Relaxed structures: Sr2Ir4InSb3

In Sr2Ir4InSb3, one Sb atom in 9 (4-fold site) was replaced by Ga, Ge or Sn. All runs used one cell of 30 atoms, in which the atoms and the lattice relaxed.

Sr2Ir4InSb3 (C222), relaxed in r2SCAN:
{"group": "C222", "cell": {"a": 6.299, "b": 6.305, "c": 11.026}, "sites": [["In", "2c", 0, 0.5, 0.5], ["Ir", "2a", 0, 0, 0], ["Ir", "2b", 0, 0.5, 0], ["Ir", "4k", 0.25, 0.25, 0.634], ["Sb", "2d", 0, 0, 0.5], ["Sb", "4k", 0.25, 0.25, 0.8677], ["Sr", "4k", 0.25, 0.25, 0.2503]]}

Sr2Ir4InSb3 (C222), relaxed in PBEsol:
{"group": "C222", "cell": {"a": 6.246, "b": 6.251, "c": 11.016}, "sites": [["In", "2c", 0, 0.5, 0.5], ["Ir", "2a", 0, 0, 0], ["Ir", "2b", 0, 0.5, 0], ["Ir", "4k", 0.25, 0.25, 0.6346], ["Sb", "2d", 0, 0, 0.5], ["Sb", "4k", 0.25, 0.25, 0.8673], ["Sr", "4k", 0.25, 0.25, 0.2506]]}

Sr2Ir4InSb3 (C222), relaxed in HSE06:
{"group": "C222", "cell": {"a": 6.263, "b": 6.267, "c": 11.021}, "sites": [["In", "2c", 0, 0.5, 0.5], ["Ir", "2a", 0, 0, 0], ["Ir", "2b", 0, 0.5, 0], ["Ir", "4k", 0.25, 0.25, 0.6345], ["Sb", "2d", 0, 0, 0.5], ["Sb", "4k", 0.25, 0.25, 0.8674], ["Sr", "4k", 0.25, 0.25, 0.2509]]}

Ga substituting for Sb (4-fold site) in Sr2Ir4InSb3 (C222), 1 in 9, relaxed in r2SCAN:
{"group": "C222", "cell": {"a": 6.242, "b": 18.714, "c": 11.124}, "sites": [["Ga", "2d", 0, 0, 0.5], ["In", "2c", 0, 0.5, 0.5], ["In", "4h", 0, 0.163, 0.5], ["Ir", "2a", 0, 0, 0], ["Ir", "2b", 0, 0.5, 0], ["Ir", "4g", 0, 0.1673, 0], ["Ir", "4g", 0, 0.3327, 0], ["Ir", "4k", 0.25, 0.25, 0.3687], ["Ir", "8l", 0.2442, 0.08, 0.6354], ["Sb", "4h", 0, 0.3349, 0.5], ["Sb", "4k", 0.25, 0.25, 0.1345], ["Sb", "8l", 0.2491, 0.0835, 0.8685], ["Sr", "4k", 0.25, 0.25, 0.7469], ["Sr", "8l", 0.25, 0.4171, 0.2516]]}

Ga substituting for Sb (4-fold site) in Sr2Ir4InSb3 (C222), 1 in 9, relaxed in PBEsol:
{"group": "C222", "cell": {"a": 6.186, "b": 18.547, "c": 11.12}, "sites": [["Ga", "2d", 0, 0, 0.5], ["In", "2c", 0, 0.5, 0.5], ["In", "4h", 0, 0.163, 0.5], ["Ir", "2a", 0, 0, 0], ["Ir", "2b", 0, 0.5, 0], ["Ir", "4g", 0, 0.1674, 0], ["Ir", "4g", 0, 0.3326, 0], ["Ir", "4k", 0.25, 0.25, 0.3681], ["Ir", "8l", 0.2439, 0.0798, 0.6361], ["Sb", "4h", 0, 0.335, 0.5], ["Sb", "4k", 0.25, 0.25, 0.1352], ["Sb", "8l", 0.2492, 0.0836, 0.8681], ["Sr", "4k", 0.25, 0.25, 0.7464], ["Sr", "8l", 0.2499, 0.4171, 0.2518]]}

Ga substituting for Sb (4-fold site) in Sr2Ir4InSb3 (C222), 1 in 9, relaxed in HSE06:
{"group": "C222", "cell": {"a": 6.195, "b": 18.557, "c": 11.172}, "sites": [["Ga", "2d", 0, 0, 0.5], ["In", "2c", 0, 0.5, 0.5], ["In", "4h", 0, 0.163, 0.5], ["Ir", "2a", 0, 0, 0], ["Ir", "2b", 0, 0.5, 0], ["Ir", "4g", 0, 0.1675, 0], ["Ir", "4g", 0, 0.3327, 0], ["Ir", "4k", 0.25, 0.25, 0.3685], ["Ir", "8l", 0.2435, 0.0798, 0.6366], ["Sb", "4h", 0, 0.3354, 0.5], ["Sb", "4k", 0.25, 0.25, 0.1349], ["Sb", "8l", 0.2485, 0.0836, 0.8688], ["Sr", "4k", 0.25, 0.25, 0.7463], ["Sr", "8l", 0.2484, 0.4166, 0.2506]]}

Ge substituting for Sb (4-fold site) in Sr2Ir4InSb3 (C222), 1 in 9, relaxed in r2SCAN:
{"group": "C222", "cell": {"a": 6.269, "b": 18.806, "c": 11.017}, "sites": [["Ge", "2d", 0, 0, 0.5], ["In", "2c", 0, 0.5, 0.5], ["In", "4h", 0, 0.1652, 0.5], ["Ir", "2a", 0, 0, 0], ["Ir", "2b", 0, 0.5, 0], ["Ir", "4g", 0, 0.1667, 0], ["Ir", "4g", 0, 0.3331, 0], ["Ir", "4k", 0.25, 0.25, 0.3679], ["Ir", "8l", 0.2392, 0.0791, 0.6319], ["Sb", "4h", 0, 0.335, 0.5], ["Sb", "4k", 0.25, 0.25, 0.1335], ["Sb", "8l", 0.2497, 0.0833, 0.867], ["Sr", "4k", 0.25, 0.25, 0.7482], ["Sr", "8l", 0.2497, 0.0829, 0.2521]]}

Ge substituting for Sb (4-fold site) in Sr2Ir4InSb3 (C222), 1 in 9, relaxed in PBEsol:
{"group": "C222", "cell": {"a": 6.214, "b": 18.639, "c": 11.015}, "sites": [["Ge", "2d", 0, 0, 0.5], ["In", "2c", 0, 0.5, 0.5], ["In", "4h", 0, 0.1651, 0.5], ["Ir", "2a", 0, 0, 0], ["Ir", "2b", 0, 0.5, 0], ["Ir", "4g", 0, 0.1668, 0], ["Ir", "4g", 0, 0.333, 0], ["Ir", "4k", 0.25, 0.25, 0.3675], ["Ir", "8l", 0.2387, 0.0789, 0.6328], ["Sb", "4h", 0, 0.3352, 0.5], ["Sb", "4k", 0.25, 0.25, 0.1342], ["Sb", "8l", 0.2497, 0.0834, 0.8667], ["Sr", "4k", 0.25, 0.25, 0.7475], ["Sr", "8l", 0.2499, 0.417, 0.2523]]}

Ge substituting for Sb (4-fold site) in Sr2Ir4InSb3 (C222), 1 in 9, relaxed in HSE06:
{"group": "C222", "cell": {"a": 6.228, "b": 18.669, "c": 11.038}, "sites": [["Ge", "2d", 0, 0, 0.5], ["In", "2c", 0, 0.5, 0.5], ["In", "4h", 0, 0.165, 0.5], ["Ir", "2a", 0, 0, 0], ["Ir", "2b", 0, 0.5, 0], ["Ir", "4g", 0, 0.1669, 0], ["Ir", "4g", 0, 0.3331, 0], ["Ir", "4k", 0.25, 0.25, 0.3677], ["Ir", "8l", 0.239, 0.0791, 0.6329], ["Sb", "4h", 0, 0.3353, 0.5], ["Sb", "4k", 0.25, 0.25, 0.134], ["Sb", "8l", 0.2494, 0.0834, 0.8671], ["Sr", "4k", 0.25, 0.25, 0.7476], ["Sr", "8l", 0.2493, 0.4168, 0.2519]]}

Sn substituting for Sb (4-fold site) in Sr2Ir4InSb3 (C222), 1 in 9, relaxed in r2SCAN:
{"group": "C222", "cell": {"a": 6.282, "b": 18.855, "c": 11.096}, "sites": [["In", "2c", 0, 0.5, 0.5], ["In", "4h", 0, 0.1651, 0.5], ["Ir", "2a", 0, 0, 0], ["Ir", "2b", 0, 0.5, 0], ["Ir", "4g", 0, 0.167, 0], ["Ir", "4g", 0, 0.3331, 0], ["Ir", "4k", 0.25, 0.25, 0.3662], ["Ir", "8l", 0.2465, 0.4159, 0.6363], ["Sb", "4h", 0, 0.333, 0.5], ["Sb", "4k", 0.25, 0.25, 0.1326], ["Sb", "8l", 0.2497, 0.0834, 0.8686], ["Sn", "2d", 0, 0, 0.5], ["Sr", "4k", 0.25, 0.25, 0.7495], ["Sr", "8l", 0.2491, 0.083, 0.2498]]}

Sn substituting for Sb (4-fold site) in Sr2Ir4InSb3 (C222), 1 in 9, relaxed in PBEsol:
{"group": "C222", "cell": {"a": 6.227, "b": 18.691, "c": 11.09}, "sites": [["In", "2c", 0, 0.5, 0.5], ["In", "4h", 0, 0.1652, 0.5], ["Ir", "2a", 0, 0, 0], ["Ir", "2b", 0, 0.5, 0], ["Ir", "4g", 0, 0.167, 0], ["Ir", "4g", 0, 0.3331, 0], ["Ir", "4k", 0.25, 0.25, 0.3656], ["Ir", "8l", 0.2463, 0.4159, 0.6369], ["Sb", "4h", 0, 0.333, 0.5], ["Sb", "4k", 0.25, 0.25, 0.133], ["Sb", "8l", 0.2497, 0.0834, 0.8682], ["Sn", "2d", 0, 0, 0.5], ["Sr", "4k", 0.25, 0.25, 0.7492], ["Sr", "8l", 0.249, 0.083, 0.2502]]}

Sn substituting for Sb (4-fold site) in Sr2Ir4InSb3 (C222), 1 in 9, relaxed in HSE06:
{"group": "C222", "cell": {"a": 6.241, "b": 18.729, "c": 11.11}, "sites": [["In", "2c", 0, 0.5, 0.5], ["In", "4h", 0, 0.1654, 0.5], ["Ir", "2a", 0, 0, 0], ["Ir", "2b", 0, 0.5, 0], ["Ir", "4g", 0, 0.1668, 0], ["Ir", "4g", 0, 0.3333, 0], ["Ir", "4k", 0.25, 0.25, 0.3653], ["Ir", "8l", 0.2463, 0.4157, 0.6368], ["Sb", "4h", 0, 0.3329, 0.5], ["Sb", "4k", 0.25, 0.25, 0.1324], ["Sb", "8l", 0.2494, 0.0832, 0.8682], ["Sn", "2d", 0, 0, 0.5], ["Sr", "4k", 0.25, 0.25, 0.7494], ["Sr", "8l", 0.2491, 0.0831, 0.2501]]}
